Relaxed structures: TiCo5

In TiCo5, every Co atom was replaced by Fe or Ir. Each began in the structure of TiCo5, and the atoms and the lattice relaxed within its symmetry.

TiFe5 (F-43m), spin-polarized, relaxed in PBEsol (our DFT code):
{"group": "F-43m", "cell": {"a": 6.567}, "sites": [["Fe", "4c", 0.25, 0.25, 0.25], ["Fe", "16e", 0.1245, 0.1245, 0.6245], ["Ti", "4a", 0, 0, 0]]}

TiIr5 (F-43m), unstable to distortion according to a learned potential, relaxed in PBEsol (our DFT code):
{"group": "F-43m", "cell": {"a": 7.157}, "sites": [["Ir", "4c", 0.25, 0.25, 0.25], ["Ir", "16e", 0.1244, 0.1244, 0.6244], ["Ti", "4a", 0, 0, 0]]}

TiIr5 (F-43m), unstable to distortion according to a learned potential, relaxed in LDA (GPAW):
{"group": "F-43m", "cell": {"a": 7.105}, "sites": [["Ir", "4c", 0.25, 0.25, 0.25], ["Ir", "16e", 0.1245, 0.1245, 0.6245], ["Ti", "4a", 0, 0, 0]]}

TiIr5 (F-43m), held on the lattice of TiCo5, relaxed in r2SCAN (our DFT code):
{"group": "F-43m", "cell": {"a": 6.568}, "sites": [["Ir", "4c", 0.25, 0.25, 0.25], ["Ir", "16e", 0.1246, 0.1246, 0.6246], ["Ti", "4a", 0, 0, 0]]}

TiIr5 (F-43m), held on the lattice of TiCo5, relaxed in PBEsol (our DFT code):
{"group": "F-43m", "cell": {"a": 6.489}, "sites": [["Ir", "4c", 0.25, 0.25, 0.25], ["Ir", "16e", 0.1247, 0.1247, 0.6247], ["Ti", "4a", 0, 0, 0]]}

TiIr5 (F-43m), held on the lattice of TiCo5, relaxed in LDA (GPAW):
{"group": "F-43m", "cell": {"a": 6.418}, "sites": [["Ir", "4d", 0.25, 0.25, 0.75], ["Ir", "16e", 0.1247, 0.1247, 0.3753], ["Ti", "4a", 0, 0, 0]]}
